Relaxed structures: Si

A uniaxial stress strained pure Si along [1-100]. Positive strain is tensile. The atoms and the rest of the lattice relaxed, so that the only stress is the imposed one.

Si (P63/mmc), -1% uniaxial strain along [1-100], relaxed in PBEsol (VASP):
{"group": "Cmcm", "cell": {"a": 3.836, "b": 6.561, "c": 6.335}, "sites": [["Si", "8f", 0, 0.3327, 0.5634]]}

Si (P63/mmc), -0.5% uniaxial strain along [1-100], relaxed in PBEsol (VASP):
{"group": "Cmcm", "cell": {"a": 3.831, "b": 6.594, "c": 6.331}, "sites": [["Si", "8f", 0, 0.333, 0.5632]]}

Si (P63/mmc), +0.5% uniaxial strain along [1-100], relaxed in PBEsol (VASP):
{"group": "Cmcm", "cell": {"a": 3.821, "b": 6.66, "c": 6.322}, "sites": [["Si", "8f", 0, 0.3336, 0.0628]]}

Si (P63/mmc), +1% uniaxial strain along [1-100], relaxed in PBEsol (VASP):
{"group": "Cmcm", "cell": {"a": 3.816, "b": 6.693, "c": 6.318}, "sites": [["Si", "8f", 0, 0.3339, 0.0627]]}

Si (P63/mmc), +1% uniaxial strain along [1-100], other dimensions held, relaxed in PBEsol (VASP):
{"group": "Cmcm", "cell": {"a": 3.826, "b": 6.693, "c": 6.326}, "sites": [["Si", "8f", 0, 0.3338, 0.0627]]}
